Crystal record: HfZrTaTe6 (P3m1)

HfZrTaTe6 was built from HfZrTaSe6 (P3m1; itself made from HfSe2 by substitution) by replacing Se by Te.

How was it computed?
We optimised the atoms and lattice with plane-wave r2SCAN+D3(BJ) in VASP, keeping the symmetry. We then ran the hybrid HSE06+D3(BJ) (VASP) and the hybrid MN12-SX (VASP) on the result. For comparison we relaxed it with rev-vdW-DF2 (VASP).

Computing times, on virtual CPUs of a shared AMD EPYC server
Method | k-points | One run
r2SCAN+D3(BJ) (VASP) | 9×9×2 | not given
r2SCAN+D3(BJ) (GPAW) | 9×9×2 | 3.7 min on 6 CPUs
rev-vdW-DF2 (VASP) | 9×9×2 | not given
v2-sregTM (VASP) | 9×9×2 | not given
r2SCAN (GPAW) | 9×9×2 | 9.7 min on 2 CPUs
MN12-SX (VASP) | 8×8×2 | not given
HSE06+D3(BJ) (VASP) | 8×8×2 | not given
One run is the wall time to compute the 9-atom cell from scratch, at fixed geometry with those k-points, plus any analysis of its bands, orbitals and charges, which differs between methods. MN12-SX (VASP) takes its exact exchange from every second k-point along each axis. HSE06+D3(BJ) (VASP) takes its exact exchange from every second k-point along each axis.

HSE06+D3(BJ) tends to make a metal's bands too wide and its moments too large, so a GGA is often nearer to measurement. MN12-SX tends to make a metal's bands too wide and its moments too large, so a GGA is often nearer to measurement. MN12-SX is a screened hybrid meta-GGA of the Minnesota family, fitted to molecules and solids. The density of states is a broadened average over interpolated bands, and can be 20% or more from the value at the Fermi level itself.

Where are the atoms?
data_HfZrTaTe6
_symmetry_space_group_name_H-M 'P3m1'
_symmetry_Int_Tables_number 156
_cell_length_a 3.879
_cell_length_b 3.879
_cell_length_c 20.282
_cell_angle_alpha 90
_cell_angle_beta 90
_cell_angle_gamma 120
loop_
_atom_site_label
_atom_site_fract_x
_atom_site_fract_y
_atom_site_fract_z
Te1 0.6667 0.3333 0.2452
Te2 0.3333 0.6667 0.0865
Te3 0.6667 0.3333 0.5816
Te4 0.3333 0.6667 0.4244
Te5 0.6667 0.3333 0.9111
Te6 0.3333 0.6667 0.7512
Zr1 0 0 0.3347
Hf1 0 0 0.9989
Ta1 0 0 0.6663

What does the calculation predict?
Method | Formation energy (eV/atom) | Volume per atom (Å³) | Density of states at E_F (states/eV per atom)
r2SCAN+D3(BJ) | −0.787 | 29.37 | 0.40
HSE06+D3(BJ) | n/a | n/a | 0.28
rev-vdW-DF2 | −0.654 | 28.52 | 0.48
MN12-SX | n/a | n/a | 0.25

It has no band gap in r2SCAN+D3(BJ), and the states at the Fermi level are mainly Ta d and Te p. It has none in MN12-SX or HSE06+D3(BJ) either.